Crystal record: LuNiIn2Al2 (Cmcm)

The starting structure is that of LuNiAl4 (Cmcm), with the Al on one of its sites replaced by In.

VASP relaxed the atoms and the lattice in PBE, with PBE PAW potentials (Al, Ni_pv, In_d, Lu_3), a 520 eV cutoff, Gaussian smearing of 0.1 eV and 6×4×6 k-points along the computed cell's own vectors. The spins are collinear and spin–orbit coupling is left out, so no moment has an orbital part. An atom's moment is the part within a sphere round it, so the atoms' moments needn't add up to the cell's.

Computing times, on virtual CPUs of a shared Intel Xeon server
Method | k-points | Work | Runs | Total CPU time
PBE (VASP) | 6×4×6 | 1 cell of 12 atoms, relaxed | 6 | 6.9 h
A total includes any relaxation, mostly from another method's geometry, and further runs for band edges, spin states, other properties or references, whose cells and meshes can differ.

The PBE formation energy is against the pure elements, each relaxed by the same method, and has no fitted corrections. In a test on known compounds, such values lay typically 0.05 eV per atom from measured enthalpies, and over 0.18 in one case of ten. It doesn't show whether the crystal is stable against other compounds.

Net spin moment of the 12-atom cell: PBE gives 0.00 μB
Formation energy: PBE gives −0.262 eV/atom
Volume: PBE gives 19.58 Å³ per atom

In PBE the state given has no atom with a moment of 0.1 μB or more, and no gap or one of under 0.1 eV. Its spins started with sizes of 1.5 μB on Ni. The crystal was first relaxed from a start with parallel spins, and two other patterns of signs were then tried at that geometry. Both ended with much the same moments as the first. An order that wasn't tried may lie lower. The relaxation kept the symmetry of the atoms and their starting spins. Any distortions of under 0.02 Å were then averaged out.

The crystal is orthorhombic, Cmcm (No. 63), with a = 4.271 Å, b = 15.931 Å, c = 6.907 Å. These and the sites are of the conventional cell, and the computed one has 12 atoms.

Element | Site | Position | Spin moment in PBE (μB)
Al | 4b | 0, 1/2, 0 | 0.00
Al | 4c | 0, 0.0687, 3/4 | 0.00
Ni | 4c | 0, 0.2183, 3/4 | 0.00
In | 8f | 0, 0.3208, 0.0407 | 0.00
Lu | 4c | 0, 0.1156, 1/4 | 0.00